Monoclinic Sn3Si7 from first principles

The starting structure is that of Si (Fd-3m), with 3/10 of the Si replaced by Sn in one ordered arrangement.

The geometry is from r2SCAN (VASP, 520 eV cutoff) under symmetry constraints. Single-point runs followed with the hybrid HSE06 (VASP). Values from PBEsol (GPAW) and the machine-learned potential PET-OMat-S follow a separate relaxation.

Computing times, on virtual CPUs of a shared AMD EPYC server
Method | k-points | One run
r2SCAN (VASP) | 7×7×7 | not given
r2SCAN (GPAW) | 7×7×7 | 14 min on 8 CPUs
PBEsol (GPAW) | 7×7×7 | 4.3 min on 8 CPUs
LAK (VASP) | 7×7×7 | not given
r2SCAN-L (VASP) | 7×7×7 | not given
HSE06 (VASP) | 4×4×4 | not given
PET-OMat-S | n/a | under 1 s on 1 CPU
One run is the wall time to compute the 10-atom cell from scratch, at fixed geometry with those k-points, plus any analysis of its bands, orbitals and charges, which differs between methods.

Monoclinic, Cm (No. 8), with a = 13.545 Å, b = 4.078 Å, c = 9.997 Å, β = 119.4°
Si 2a (0.1882, 0, 0.301), 2a (0.4039, 0, 0.861), 2a (0.8150, 0, 0.727), 2a (0.9972, 0, 0.240), 2a (0.4094, 0, 0.102), 2a (0.9977, 0, 0.476), 2a (0.5879, 0, 0.893)
Sn 2a (0.8001, 0, 0.458), 2a (0.6005, 0, 0.643), 2a (0.2001, 0, 0.050)

Property | Method and value
Band gap (eV) | r2SCAN gives 0.41, HSE06 gives 0.77, PBEsol gives 0.14
Formation energy (eV/atom) | r2SCAN gives 0.122, PBEsol gives 0.107, PET-OMat-S gives 0.121
Volume per atom (Å³) | r2SCAN gives 24.06, PBEsol gives 23.89, PET-OMat-S gives 24.52
Bulk modulus (GPa) | PET-OMat-S gives 66
Harmonic-mean electron mass (m_e) | r2SCAN gives 0.249
Harmonic-mean hole mass (m_e) | r2SCAN gives 0.17

In r2SCAN the gap is indirect; the valence edge is mainly Si p and Sn p; the conduction edge is mainly Si s and Si p.

At 0 K, PET-OMat-S finds no imaginary vibration in a supercell of 80 atoms. In r2SCAN it is unstable against its elements.